Relaxed structures: VTaO4

Films of VTaO4 with (001) faces were cut to different thicknesses. Each has the bulk's composition, and bare surfaces. Indices refer to the conventional cell of the ordered crystal (P21/c). On the tetragonal axes of the simpler crystal in which V and Ta aren't told apart, (001) is of the type {101}. The in-plane lattice was held at the bulk's, and all atoms relaxed.

VTaO4 (P21/c), spin-polarized, relaxed in HSE06:
{"group": "P2_1/c", "cell": {"a": 5.578, "b": 4.679, "c": 5.575, "beta": 114.09}, "sites": [["O", "4e", 0.1449, 0.2027, 0.3404], ["O", "4e", 0.341, 0.6961, 0.6431], ["Ta", "2a", 0, 0, 0], ["V", "2d", 0.5, 0, 0.5]]}

VTaO4 (P21/c), spin-polarized, relaxed in r2SCAN:
{"group": "P2_1/c", "cell": {"a": 5.583, "b": 4.684, "c": 5.577, "beta": 114.36}, "sites": [["O", "4e", 0.1454, 0.2034, 0.3417], ["O", "4e", 0.3426, 0.6984, 0.6437], ["Ta", "2a", 0, 0, 0], ["V", "2d", 0.5, 0, 0.5]]}

The (001) surface of VTaO4 (P21/c), 5.0 Å film, spin-polarized, relaxed in HSE06:
12
Lattice="5.5781 0 0 0 4.6791 0 0 0 17.0329" pbc="T T F"
O 5.572 1.015 6.451
O 2.809 1.36 6.591
Ta 4.349 2.061 7.336
V 1.445 0.207 7.359
O 0.314 3.345 7.871
O 3.135 3.71 7.973
O 4.423 1.37 9.06
O 1.665 1.005 9.162
V 0.535 2.547 9.674
Ta 3.209 4.4 9.697
O 4.749 3.699 10.442
O 1.986 3.355 10.582

The (001) surface of VTaO4 (P21/c), 5.0 Å film, spin-polarized, relaxed in PBEsol:
12
Lattice="5.535 0 0 0 4.699 0 0 0 17.0329" pbc="T T F"
O 0.036 1.007 6.489
O 2.785 1.343 6.605
V 1.458 0.227 7.416
Ta 4.318 2.063 7.365
O 0.347 3.382 7.909
O 3.116 3.725 7.924
O 1.617 1.032 9.124
O 4.383 1.375 9.109
V 0.507 2.577 9.617
Ta 3.182 4.413 9.668
O 4.714 3.693 10.428
O 1.929 3.356 10.544

The (001) surface of VTaO4 (P21/c), 5.0 Å film, spin-polarized, relaxed in r2SCAN:
12
Lattice="5.5823 0 0 0 4.6845 0 0 0 17.0329" pbc="T T F"
O 5.577 1.006 6.46
O 2.801 1.361 6.59
Ta 4.343 2.06 7.336
V 1.445 0.21 7.38
O 0.329 3.357 7.876
O 3.146 3.717 7.964
O 4.418 1.374 9.069
O 1.652 1.015 9.157
V 0.536 2.552 9.653
Ta 3.22 4.402 9.697
O 4.763 3.703 10.443
O 1.987 3.349 10.573

The (001) surface of VTaO4 (P21/c), 7.5 Å film, spin-polarized, relaxed in HSE06:
18
Lattice="5.5781 0 0 0 4.6791 0 0 0 19.5402" pbc="T T F"
O 5.535 1.029 6.471
O 2.776 1.42 6.585
V 1.432 0.143 7.303
Ta 4.313 2.164 7.282
O 0.313 3.318 7.916
O 3.152 3.789 8.016
O 4.374 1.395 8.998
O 1.606 0.956 9.09
Ta 3.179 0 9.77
V 0.39 2.34 9.77
O 1.984 3.284 10.542
O 4.753 3.723 10.45
O 3.207 0.89 11.524
O 0.468 1.362 11.624
V 4.927 4.536 12.237
Ta 2.045 2.515 12.258
O 3.583 3.259 12.955
O 0.824 3.651 13.069

The (001) surface of VTaO4 (P21/c), 7.5 Å film, spin-polarized, relaxed in PBEsol:
18
Lattice="5.535 0 0 0 4.699 0 0 0 19.5402" pbc="T T F"
O 0 1.028 6.524
O 2.757 1.392 6.643
Ta 4.295 2.196 7.316
V 1.434 0.158 7.373
O 0.364 3.37 7.934
O 3.157 3.806 8.002
O 4.332 1.428 9.036
O 1.553 0.948 9.089
Ta 3.155 0 9.77
V 0.387 2.349 9.77
O 1.977 3.271 10.504
O 4.756 3.751 10.451
O 3.153 0.893 11.538
O 0.41 1.329 11.606
Ta 2.015 2.503 12.224
V 4.875 4.541 12.167
O 3.552 3.307 12.897
O 0.774 3.671 13.016

The (001) surface of VTaO4 (P21/c), 7.5 Å film, spin-polarized, relaxed in r2SCAN:
18
Lattice="5.5823 0 0 0 4.6845 0 0 0 19.5402" pbc="T T F"
O 5.542 1.027 6.477
O 2.774 1.417 6.592
V 1.425 0.15 7.315
Ta 4.313 2.174 7.286
O 0.329 3.336 7.906
O 3.167 3.792 8.013
O 4.375 1.4 9.005
O 1.596 0.957 9.086
Ta 3.182 0 9.77
V 0.391 2.342 9.77
O 1.988 3.284 10.535
O 4.767 3.727 10.455
O 3.197 0.893 11.527
O 0.452 1.348 11.634
V 4.938 4.535 12.225
Ta 2.05 2.51 12.254
O 3.589 3.267 12.948
O 0.821 3.658 13.063

The (001) surface of VTaO4 (P21/c), 10.0 Å film, spin-polarized, relaxed in HSE06:
24
Lattice="5.5781 0 0 0 4.6791 0 0 0 22.0475" pbc="T T F"
O 5.516 1.012 6.424
O 2.751 1.398 6.565
V 1.394 0.161 7.281
Ta 4.299 2.112 7.28
O 0.271 3.32 7.894
O 3.114 3.76 7.962
O 4.345 1.375 8.99
O 1.589 0.96 9.081
V 0.379 2.382 9.744
Ta 3.116 4.532 9.706
O 4.73 3.787 10.487
O 1.972 3.276 10.586
O 3.187 0.937 11.461
O 0.429 1.447 11.561
V 4.78 0.042 12.304
Ta 2.044 2.193 12.341
O 3.57 3.3 12.966
O 0.814 3.714 13.058
O 2.045 1.42 14.085
O 4.888 0.98 14.154
V 3.765 2.5 14.767
Ta 0.86 4.452 14.767
O 2.408 3.738 15.483
O 5.221 3.351 15.624

The (001) surface of VTaO4 (P21/c), 10.0 Å film, spin-polarized, relaxed in PBEsol:
24
Lattice="5.535 0 0 0 4.699 0 0 0 22.0475" pbc="T T F"
O 0.017 1.009 6.493
O 2.764 1.367 6.635
Ta 4.315 2.136 7.334
V 1.439 0.188 7.393
O 0.349 3.377 7.94
O 3.137 3.77 7.946
O 4.329 1.392 9.049
O 1.564 0.967 9.087
V 0.402 2.399 9.728
Ta 3.145 4.524 9.723
O 4.739 3.798 10.505
O 1.968 3.268 10.575
O 3.151 0.918 11.473
O 0.38 1.448 11.542
V 4.717 0.049 12.319
Ta 1.975 2.174 12.325
O 3.556 3.317 12.96
O 0.791 3.742 12.998
O 4.771 1.028 14.107
O 1.983 1.421 14.101
V 3.681 2.537 14.655
Ta 0.805 4.485 14.713
O 2.355 3.716 15.412
O 5.103 3.358 15.555

The (001) surface of VTaO4 (P21/c), 10.0 Å film, spin-polarized, relaxed in r2SCAN:
24
Lattice="5.5823 0 0 0 4.6845 0 0 0 22.0475" pbc="T T F"
O 5.534 1.009 6.434
O 2.757 1.392 6.57
V 1.398 0.169 7.302
Ta 4.304 2.119 7.287
O 0.296 3.337 7.893
O 3.134 3.762 7.955
O 4.35 1.377 8.997
O 1.588 0.969 9.073
V 0.394 2.378 9.729
Ta 3.138 4.524 9.712
O 4.748 3.788 10.486
O 1.978 3.282 10.586
O 3.185 0.94 11.461
O 0.415 1.446 11.561
V 4.769 0.036 12.318
Ta 2.025 2.182 12.336
O 3.575 3.312 12.974
O 0.813 3.719 13.05
O 2.029 1.42 14.092
O 4.867 0.995 14.154
V 3.765 2.511 14.745
Ta 0.859 4.462 14.76
O 2.406 3.734 15.477
O 5.211 3.352 15.613
